Relaxed structures: SrFBr

In SrFBr, every Br atom was replaced by Cl or I. Each began in the structure of SrFBr, and the atoms and the lattice relaxed within its symmetry.

SrFBr (P4/nmm), relaxed in PBE (Quantum ESPRESSO):
{"group": "P4/nmm", "origin": 2, "cell": {"a": 4.232, "c": 7.595}, "sites": [["Br", "2c", 0.25, 0.25, 0.3498], ["F", "2a", 0.25, 0.75, 0], ["Sr", "2c", 0.25, 0.25, 0.8177]]}

SrFBr (P4/nmm), relaxed in PBE+D3(BJ) (CP2K):
{"group": "P4/nmm", "origin": 2, "cell": {"a": 4.249, "c": 7.321}, "sites": [["Br", "2c", 0.25, 0.25, 0.3554], ["F", "2a", 0.25, 0.75, 0], ["Sr", "2c", 0.25, 0.25, 0.8114]]}

SrFCl (P4/nmm), relaxed in PBE+D3(BJ) (CP2K):
{"group": "P4/nmm", "origin": 2, "cell": {"a": 4.152, "c": 6.98}, "sites": [["Cl", "2c", 0.25, 0.25, 0.3573], ["F", "2a", 0.25, 0.75, 0], ["Sr", "2c", 0.25, 0.25, 0.797]]}

SrFI (P4/nmm), relaxed in PBE+D3(BJ) (CP2K) (doubtful: it relaxed to a cell whose proportions differ from the given one's by over 8%):
{"group": "P4/nmm", "origin": 2, "cell": {"a": 4.272, "c": 8.752}, "sites": [["F", "2a", 0.25, 0.75, 0], ["I", "2c", 0.25, 0.25, 0.3369], ["Sr", "2c", 0.25, 0.25, 0.8439]]}

SrFCl (P4/nmm), held on the lattice of SrFBr, relaxed in PBE (Quantum ESPRESSO):
{"group": "P4/nmm", "origin": 2, "cell": {"a": 4.233, "c": 7.591}, "sites": [["Cl", "2c", 0.25, 0.25, 0.341], ["F", "2a", 0.25, 0.75, 0], ["Sr", "2c", 0.25, 0.25, 0.8125]]}

SrFCl (P4/nmm), held on the lattice of SrFBr, relaxed in PBE+D3(BJ) (CP2K):
{"group": "P4/nmm", "origin": 2, "cell": {"a": 4.248, "c": 7.322}, "sites": [["Cl", "2c", 0.25, 0.25, 0.3533], ["F", "2a", 0.25, 0.75, 0], ["Sr", "2c", 0.25, 0.25, 0.803]]}
